Trigonal Ti2MnCo6As6 from first principles

Ti2MnCo6As6 was modelled from TiCo2P2 (P-3m1) by replacing P by As, then replacing 33.3% of the Ti by Mn in an ordered pattern.

VASP relaxed the cell in r2SCAN, with PBE PAW potentials (Ti_sv, Mn_pv, Co, As), a 500 eV cutoff, Gaussian smearing of 0.1 eV. A copy was also relaxed with PBEsol (VASP) and the machine-learned potential SevenNet-l3i5.

Computing times, on virtual CPUs of a shared Intel Xeon server
Method | k-points | One run
r2SCAN (VASP) | 6×6×6 | not given
r2SCAN (GPAW) | 6×6×6 | 25 min on 8 CPUs
PBEsol (VASP) | 6×6×6 | not given
SevenNet-l3i5 | n/a | 1.3 s on 1 CPU
PBEsol+DMFT (w2dynamics) | 6×6×6 | not given
One run is the wall time to compute the 15-atom cell from scratch, at fixed geometry with those k-points, plus any analysis of its bands, orbitals and charges, which differs between methods. DMFT's k-points and times are for primitive cells, which can have fewer atoms, and one run covers its bands and all the iterations of its loop.

r2SCAN tends to overstate a metal's moments. The formation energy's elemental references include antiferromagnetic fcc Mn. The spins were started parallel, and another order may lie lower.

Property | r2SCAN | PBEsol | SevenNet-l3i5
Formation energy (eV/atom) | −0.340 | −0.364 | −0.365
Spin moment per atom (μB) | 0.47 | 0.22 | n/a
Volume per atom (Å³) | 14.67 | 14.14 | 14.45
Bulk modulus (GPa) | n/a | n/a | 101

It has no band gap in r2SCAN, and the states at the Fermi level are mainly Co d. Dynamical mean-field theory (PBEsol+DMFT in w2dynamics; U = 7.3 eV and J = 0.88 eV on Co d; U = 6 eV and J = 0.76 eV on Mn d; U = 3.7 eV and J = 0.57 eV on Ti d; a static U of 2 eV on As p) describes the paramagnet at 600 K. Such results depend on U and J, and some true Mott insulators stay metals. The paramagnet is a metal whose carriers scatter off the localised d electrons of Mn, so no mass enhancement is given. It has unscreened d moments of up to 3.8 μB.

At 0 K, SevenNet-l3i5 finds it unstable, with imaginary vibration in a supercell of 60 atoms (down to 44i cm⁻¹). Its r2SCAN energy of mixing from TiCo2As2 and MnCo2As2 in the P-3m1 structure is −7 meV/atom.

The crystal is trigonal (R-3). Its primitive cell in fractional coordinates:
a, b, c = 6.581, 6.581, 6.988 Å; α, β, γ = 118.09°, 118.09°, 60°
As 0.9123 0.2746 0.7379
As 0.2746 0.551 0.7379
As 0.551 0.9123 0.7379
As 0.7254 0.449 0.2621
As 0.0877 0.7254 0.2621
As 0.449 0.0877 0.2621
Mn 0 0 0
Ti 0.3336 0.3336 0.0009
Ti 0.6664 0.6664 0.9991
Co 0.8149 0.114 0.3432
Co 0.114 0.4143 0.3432
Co 0.4143 0.8149 0.3432
Co 0.886 0.5857 0.6568
Co 0.1851 0.886 0.6568
Co 0.5857 0.1851 0.6568